Crystal record: Ta2AuNiCu2In2 (P-4m2)

This crystal was derived from Zr2PdNiCu2In2 (P-4m2) by replacing Pd by Au, then replacing Zr by Ta.

Structure relaxed by r2SCAN in a DFT program. Relaxed separately: the hybrid HSE06, PBEsol and the hybrid HSE12s+SOC.

Computing times, on virtual CPUs of a shared AMD EPYC server
Method | k-points | One run
r2SCAN | 9×9×6 | 2 min on 1 CPU
PBEsol | 9×9×6 | 74 s on 1 CPU
r2SCAN+rVV10 | 9×9×6 | 76 s on 1 CPU
HSE06 | 7×7×5 | 68 s on 6 CPUs
HSE12s+SOC | 7×7×5 | 3.7 min on 16 CPUs
One run is the wall time to compute the 8-atom cell from scratch, at fixed geometry with those k-points, plus any analysis of its bands, orbitals and charges, which differs between methods.

The properties listed below are for a state with no moment on Ni. HSE06 tends to make a metal's bands too wide and its moments too large, so a GGA is often nearer to measurement. HSE12s+SOC tends to make a metal's bands too wide and its moments too large, so a GGA is often nearer to measurement. HSE12s is a refit of the screened hybrid HSE06, with more exact exchange of half the range. The density of states is a broadened average over interpolated bands, and can be 20% or more from the value at the Fermi level itself.

Property | r2SCAN | HSE06 | PBEsol | HSE12s+SOC
Formation energy (eV/atom) | 0.081 | 0.066 | 0.072 | n/a
Volume per atom (Å³) | 15.88 | 15.95 | 15.65 | 15.90
Bulk modulus (GPa) | 168 | 164 | 171 | n/a
Density of states at E_F (states/eV per atom) | 0.49 | 0.35 | 0.55 | 0.36
Shear modulus (GPa) | 43 | 49 | 42 | n/a
Debye temperature from elasticity (K) | 247 | 262 | 241 | n/a
Highest phonon at Γ (cm⁻¹) | n/a | 203 | 203 | n/a

It has no band gap in r2SCAN. It has none in HSE06 or HSE12s+SOC either.

At 0 K, PBEsol finds no imaginary vibration at the zone centre. In r2SCAN it is unstable against its elements.

data_Ta2AuNiCu2In2
_symmetry_space_group_name_H-M 'P-4m2'
_symmetry_Int_Tables_number 115
_cell_length_a 4.397
_cell_length_b 4.397
_cell_length_c 6.573
_cell_angle_alpha 90
_cell_angle_beta 90
_cell_angle_gamma 90
loop_
_atom_site_label
_atom_site_fract_x
_atom_site_fract_y
_atom_site_fract_z
Ni1 0 0 0
Cu1 0.5 0.5 0
Cu2 0 0 0.5
Ta1 0 0.5 0.2289
Au1 0.5 0.5 0.5
In1 0.5 0 0.2381